Relaxed structures: Pd4Ge

Films of Pd4Ge with (100) faces were cut to different thicknesses. Each has the bulk's composition, and bare surfaces. The in-plane lattice was held at the bulk's, and all atoms relaxed.

The (100) surface of Pd4Ge (Cmmm), 4.0 Å film, relaxed in r2SCAN:
10
Lattice="3.9305 0 0 0 9.9957 0 0 0 14.9951" pbc="T T F"
Pd 0 1.553 6.471
Pd 0 8.443 6.471
Pd 1.965 3.547 6.614
Ge 0 4.998 6.621
Pd 1.965 6.448 6.614
Ge 0 0 8.374
Pd 1.965 1.45 8.381
Pd 1.965 8.545 8.381
Pd 0 3.445 8.524
Pd 0 6.551 8.524

The (100) surface of Pd4Ge (Cmmm), 4.0 Å film, relaxed in PBEsol:
10
Lattice="3.906 0 0 0 9.9245 0 0 0 14.9951" pbc="T T F"
Pd 0 1.546 6.485
Pd 0 8.378 6.485
Pd 1.953 3.515 6.623
Ge 0 4.962 6.597
Pd 1.953 6.409 6.623
Ge 0 0 8.398
Pd 1.953 1.447 8.373
Pd 1.953 8.478 8.373
Pd 0 3.416 8.51
Pd 0 6.509 8.51

The (100) surface of Pd4Ge (Cmmm), 6.0 Å film, relaxed in r2SCAN:
15
Lattice="3.9305 0 0 0 9.9957 0 0 0 16.9902" pbc="T T F"
Pd 0 1.474 6.539
Ge 0 4.998 6.466
Pd 0 8.522 6.539
Pd 1.965 3.528 6.563
Pd 1.965 6.467 6.563
Ge 0 0 8.495
Pd 1.965 1.506 8.495
Pd 0 3.534 8.495
Pd 0 6.462 8.495
Pd 1.965 8.49 8.495
Pd 1.965 3.528 10.427
Pd 1.965 6.467 10.427
Pd 0 1.474 10.451
Ge 0 4.998 10.524
Pd 0 8.522 10.451

The (100) surface of Pd4Ge (Cmmm), 6.0 Å film, relaxed in PBEsol:
15
Lattice="3.906 0 0 0 9.9245 0 0 0 16.9902" pbc="T T F"
Ge 0 4.962 6.457
Pd 0 1.477 6.555
Pd 1.953 3.499 6.586
Pd 1.953 6.426 6.586
Pd 0 8.447 6.555
Ge 0 0 8.495
Pd 1.953 1.506 8.495
Pd 0 3.511 8.495
Pd 0 6.413 8.495
Pd 1.953 8.418 8.495
Pd 0 1.477 10.435
Pd 1.953 3.499 10.405
Pd 1.953 6.426 10.405
Pd 0 8.447 10.435
Ge 0 4.962 10.533

The (100) surface of Pd4Ge (Cmmm), 8.0 Å film, relaxed in r2SCAN:
20
Lattice="3.9305 0 0 0 9.9957 0 0 0 18.9853" pbc="T T F"
Pd 0 1.587 6.513
Ge 0 4.998 6.483
Pd 0 8.408 6.513
Pd 1.965 3.556 6.605
Pd 1.965 6.44 6.605
Ge 0 0 8.351
Pd 1.965 1.502 8.467
Pd 0 3.568 8.549
Pd 0 6.428 8.549
Pd 1.965 8.494 8.467
Pd 0 1.43 10.437
Pd 0 8.566 10.437
Pd 1.965 3.496 10.518
Pd 1.965 6.499 10.518
Ge 0 4.998 10.635
Pd 1.965 1.442 12.38
Pd 1.965 8.553 12.38
Ge 0 0 12.503
Pd 0 3.41 12.472
Pd 0 6.585 12.472

The (100) surface of Pd4Ge (Cmmm), 8.0 Å film, relaxed in PBEsol:
20
Lattice="3.906 0 0 0 9.9245 0 0 0 18.9853" pbc="T T F"
Pd 0 1.596 6.539
Ge 0 4.962 6.479
Pd 0 8.328 6.539
Pd 1.953 3.529 6.636
Pd 1.953 6.395 6.636
Ge 0 0 8.357
Pd 1.953 1.5 8.48
Pd 1.953 8.425 8.48
Pd 0 3.539 8.555
Pd 0 6.385 8.555
Pd 0 1.423 10.43
Pd 0 8.501 10.43
Pd 1.953 3.462 10.505
Pd 1.953 6.462 10.505
Ge 0 4.962 10.628
Pd 1.953 1.433 12.349
Pd 1.953 8.492 12.349
Pd 0 3.366 12.446
Pd 0 6.559 12.446
Ge 0 0 12.506
